Trigonal MnAl2B6 from first principles

MnAl2B6 was built from FeAl2B6 (R-3m; itself made from AlB2 by substitution) by replacing Fe by Mn.

Method
The geometry is from PBE (420 eV cutoff) under symmetry constraints. Single-point runs followed with r2SCAN. Values from the machine-learned potential MACE-MPA-0 follow a separate relaxation.

Computing times, on virtual CPUs of a shared Intel Xeon (Granite Rapids) server
Method | k-points | One run
PBE | 8×8×8 | 49 s on 1 CPU
r2SCAN | 8×8×8 | 2.7 min on 1 CPU
MACE-MPA-0 | n/a | under 1 s on 1 CPU
One run is the wall time to compute the 9-atom cell from scratch, at fixed geometry with those k-points, plus any analysis of its bands, orbitals and charges, which differs between methods.

The density of states is a broadened average over interpolated bands, and can be 20% or more from the value at the Fermi level itself. The formation energy's elemental references include antiferromagnetic fcc Mn. Bulk MnAl2B6 was computed with parallel spins. At its relaxed geometry under PBE, the lower of two antiparallel starts ends about 25 meV per magnetic atom higher, and no other order was tried.

Properties
Formation energy (eV/atom): PBE gives −0.106, MACE-MPA-0 gives −0.106
Spin moment per atom (μB): PBE gives 0.11, r2SCAN gives 0.34
Volume per atom (Å³): PBE gives 8.10, MACE-MPA-0 gives 8.13
Bulk modulus (GPa): MACE-MPA-0 gives 249
Density of states at E_F (states/eV per atom): PBE gives 0.34, r2SCAN gives 0.23

It has no band gap in PBE, and the states at the Fermi level are mainly Mn d.

Stability
At 0 K, MACE-MPA-0 finds it unstable, with imaginary vibration in a supercell of 72 atoms (down to 73i cm⁻¹).

Structure
The crystal is trigonal (R-3m). Its primitive cell in extended XYZ format, in Å:
9
Lattice="2.5704 1.484 3.1838 -2.5704 1.484 3.1838 0 -2.968 3.1838" pbc="T T T"
B 0.86 -1.479 3.184
B -0.86 -1.479 3.184
B -1.711 -0.005 3.184
B 1.711 -0.005 3.184
B 0.851 1.484 3.184
B -0.851 1.484 3.184
Al 0 0 7.956
Al 0 0 1.595
Mn 0 0 4.776